Relaxed structures: BaTiNiAs2

One point defect at a time was put into BaTiNiAs2: Ni-on-Ti antisite; As vacancy. The perfect cell has 25 atoms. Its lattice was held, and the atoms relaxed.

BaTiNiAs2 (I-4m2), relaxed in PBEsol:
{"group": "I-4m2", "cell": {"a": 3.987, "c": 13.143}, "sites": [["As", "4e", 0, 0, 0.3586], ["Ba", "2a", 0, 0, 0], ["Ni", "2d", 0, 0.5, 0.75], ["Ti", "2c", 0, 0.5, 0.25]]}

BaTiNiAs2 (I-4m2), relaxed in r2SCAN+rVV10:
{"group": "I-4m2", "cell": {"a": 4.002, "c": 13.384}, "sites": [["As", "4e", 0, 0, 0.357], ["Ba", "2a", 0, 0, 0], ["Ni", "2d", 0, 0.5, 0.75], ["Ti", "2c", 0, 0.5, 0.25]]}

A neutral Ni-on-Ti antisite in BaTiNiAs2 (I-4m2), 25-atom cell, spin-polarized, relaxed in r2SCAN:
{"group": "I-4", "cell": {"a": 8.989, "c": 13.469}, "sites": [["As", "4e", 0, 0, 0.3578], ["As", "8g", 0.0992, 0.6959, 0.8487], ["As", "8g", 0.1002, 0.6981, 0.1422], ["Ba", "2a", 0, 0, 0], ["Ba", "8g", 0.0968, 0.696, 0.5073], ["Ni", "2c", 0, 0.5, 0.25], ["Ni", "2d", 0, 0.5, 0.75], ["Ni", "8g", 0.1003, 0.1979, 0.7511], ["Ti", "8g", 0.0973, 0.2003, 0.25]]}

A neutral Ni-on-Ti antisite in BaTiNiAs2 (I-4m2), 25-atom cell, spin-polarized, relaxed in PBEsol (doubtful):
{"group": "I-4", "cell": {"a": 8.914, "c": 13.143}, "sites": [["As", "4e", 0, 0, 0.361], ["As", "8g", 0.0994, 0.6952, 0.8499], ["As", "8g", 0.1005, 0.6979, 0.1391], ["Ba", "2a", 0, 0, 0], ["Ba", "8g", 0.0974, 0.6961, 0.5072], ["Ni", "2c", 0, 0.5, 0.25], ["Ni", "2d", 0, 0.5, 0.75], ["Ni", "8g", 0.1013, 0.1969, 0.7512], ["Ti", "8g", 0.0961, 0.2005, 0.2504]]}

A neutral Ni-on-Ti antisite in BaTiNiAs2 (I-4m2), 25-atom cell, spin-polarized, relaxed in r2SCAN+rVV10:
{"group": "I-4", "cell": {"a": 8.949, "c": 13.384}, "sites": [["As", "4e", 0, 0, 0.3589], ["As", "8g", 0.0991, 0.6956, 0.8495], ["As", "8g", 0.1004, 0.6983, 0.1413], ["Ba", "2a", 0, 0, 0], ["Ba", "8g", 0.0972, 0.6961, 0.5067], ["Ni", "2c", 0, 0.5, 0.25], ["Ni", "2d", 0, 0.5, 0.75], ["Ni", "8g", 0.1004, 0.1978, 0.751], ["Ti", "8g", 0.0972, 0.2002, 0.25]]}

A neutral As vacancy in BaTiNiAs2 (I-4m2), 25-atom cell, relaxed in r2SCAN:
24
Lattice="4.02 8.0401 0 8.0401 -4.02 0 -2.01 6.0301 -6.7345" pbc="T T T"
Ba 6.073 2.057 -6.658
Ba 5.987 5.983 -6.658
Ba 2.027 9.992 -6.729
Ba 6.013 10.108 -6.729
As 8.04 8.04 -4.893
As 0.014 4.038 -4.804
As 4.024 4.018 -4.755
As 8.036 4.022 -4.755
As 4.006 8.022 -4.804
Ni 6.028 0.005 -3.436
Ti 4.082 1.974 -3.353
Ni 6.03 4.02 -3.373
Ni 2.013 4.062 -3.352
Ti 7.978 6.066 -3.353
Ni 2.007 7.999 -3.352
Ni 6.032 8.035 -3.436
Ti 4.02 10.05 -3.387
Ti 8.428 2.002 -3.271
Ti 3.632 6.038 -3.271
As 2.029 2.022 -1.97
As 6.204 1.99 -2.024
As 10.031 6.018 -1.97
As 5.856 6.051 -2.024
Ba 4.02 0 -0.02

A neutral As vacancy in BaTiNiAs2 (I-4m2), 25-atom cell, relaxed in PBEsol:
24
Lattice="3.9865 7.9731 0 7.9731 -3.9865 0 -1.9933 5.9798 -6.5713" pbc="T T T"
Ba 2.008 9.91 -6.566
Ba 5.965 10.022 -6.566
Ba 6.008 2.038 -6.504
Ba 5.952 5.935 -6.504
As 7.973 7.973 -4.799
As 0.008 4.014 -4.718
As 3.995 3.995 -4.661
As 7.965 3.978 -4.661
As 3.978 7.946 -4.718
Ni 5.985 0.013 -3.347
Ti 4.039 1.957 -3.264
Ni 1.993 3.971 -3.302
Ni 5.98 3.987 -3.277
Ti 7.921 6.016 -3.264
Ni 1.993 7.989 -3.302
Ni 5.974 7.961 -3.347
Ti 3.987 9.966 -3.303
Ti 8.346 1.982 -3.185
Ti 3.613 5.991 -3.185
As 2.006 1.988 -1.883
As 6.146 1.974 -1.942
As 5.814 5.999 -1.942
As 9.954 5.985 -1.883
Ba 3.987 0 -0.019

A neutral As vacancy in BaTiNiAs2 (I-4m2), 25-atom cell, relaxed in r2SCAN+rVV10:
24
Lattice="4.0019 8.0039 0 8.0039 -4.0019 0 -2.001 6.0029 -6.6918" pbc="T T T"
Ba 6.041 2.049 -6.622
Ba 5.965 5.955 -6.622
As 8.004 8.004 -4.879
As 0.013 4.023 -4.784
As 3.989 7.983 -4.784
As 4.005 4.002 -4.732
As 8 4.002 -4.732
Ni 6 0.007 -3.415
Ni 6.006 7.997 -3.415
Ti 4.002 10.005 -3.366
Ti 4.062 1.962 -3.332
Ni 2.003 4.034 -3.327
Ni 6.003 4.002 -3.348
Ti 7.944 6.042 -3.332
Ni 1.999 7.971 -3.327
Ti 8.391 1.992 -3.244
Ti 3.615 6.012 -3.244
As 6.174 1.98 -1.997
As 5.832 6.023 -1.997
As 2.019 2.007 -1.944
As 9.987 5.997 -1.944
Ba 4.002 0 -0.02
Ba 4.018 3.946 0
Ba 7.988 4.058 0
